Relaxed structures: HfTa5C6

In HfTa5C6, every Hf atom was replaced by Al, Ti or Zr. Each began in the structure of HfTa5C6, and the atoms and the lattice relaxed within its symmetry.

AlTa5C6 (P-3m1), relaxed in r2SCAN (VASP):
{"group": "P-3m1", "cell": {"a": 3.142, "c": 15.333}, "sites": [["Al", "1a", 0, 0, 0], ["C", "2c", 0, 0, 0.2467], ["C", "2d", "1/3", "2/3", 0.4159], ["C", "2d", "1/3", "2/3", 0.9199], ["Ta", "1b", 0, 0, 0.5], ["Ta", "2d", "1/3", "2/3", 0.1623], ["Ta", "2d", "1/3", "2/3", 0.6693]]}
